Relaxed structures: TaVCSn

In TaVCSn at 10 GPa, every Ta atom was replaced by Ti, Nb or Pb. Each began in the structure of TaVCSn, and the atoms and the lattice relaxed at 10 GPa within its symmetry.

TiVCSn (Pmm2), at 10 GPa, relaxed in PBE (VASP):
{"group": "Pmm2", "cell": {"a": 2.91, "b": 2.985, "c": 7.352}, "sites": [["C", "1b", 0, 0.5, 0.2757], ["Sn", "1a", 0, 0, 0.0571], ["Ti", "1c", 0.5, 0, 0.7312], ["V", "1d", 0.5, 0.5, 0.436]]}

NbVCSn (Pmm2), at 10 GPa, relaxed in PBE (VASP):
{"group": "Pmm2", "cell": {"a": 2.923, "b": 3.006, "c": 7.385}, "sites": [["C", "1b", 0, 0.5, 0.2746], ["Nb", "1c", 0.5, 0, 0.7313], ["Sn", "1a", 0, 0, 0.0604], ["V", "1d", 0.5, 0.5, 0.4337]]}

PbVCSn (Pmm2), at 10 GPa, relaxed in PBE (VASP):
{"group": "Pmm2", "cell": {"a": 3.002, "b": 3.111, "c": 8.132}, "sites": [["C", "1b", 0, 0.5, 0.2837], ["Pb", "1c", 0.5, 0, 0.7132], ["Sn", "1a", 0, 0, 0.0833], ["V", "1d", 0.5, 0.5, 0.4199]]}
